Crystal record: ScNbSi2 (Amm2)

This crystal was derived from ScNbGe2 (Pmm2; itself made from TiSi by substitution) by replacing Ge by Si.

How was it computed?
PBEsol: plane-wave DFT (VASP), gave the structure
PET-OMat-S: machine-learned potential, relaxed for itself

Computing times, on virtual CPUs of a shared server
Method | k-points | One run
PBEsol (VASP) | 5×13×13 | not given
rSCAN (GPAW) | 5×13×13 | 2.4 min on 2 CPUs
PET-OMat-S | n/a | under 1 s on 1 CPU
One run is the wall time to compute the 4-atom cell from scratch, at fixed geometry with those k-points, plus any analysis of its bands, orbitals and charges, which differs between methods.

A machine-learned potential finds that this structure, once disturbed, distorts and gains at least 326 meV per atom. The density of states is a broadened average over interpolated bands, and can be 20% or more from the value at the Fermi level itself. The Fermi velocity is from interpolated bands, which at times puts it 10 to 20% too low.

What does the calculation predict?
Property | PBEsol | PET-OMat-S
Formation energy (eV/atom) | −0.460 | −0.382
Volume per atom (Å³) | 16.27 | 17.03
Bulk modulus (GPa) | n/a | 111
Density of states at E_F (states/eV per atom) | 0.71 | n/a
Mean Fermi velocity (10⁵ m/s) | 3.3 | n/a

It has no band gap in PBEsol, and the states at the Fermi level are mainly Sc d and Nb d.

What is known of its stability?
At 0 K, PET-OMat-S finds it unstable, with imaginary vibration in a supercell of 64 atoms (down to 134i cm⁻¹).

Where are the atoms?
Orthorhombic, Amm2 (No. 38), with a = 7.696 Å, b = 3.686 Å, c = 4.589 Å
Sc 2a (0, 0, 0.061)
Si 4c (0.260, 0, 0.558)
Nb 2b (1/2, 0, 0.025)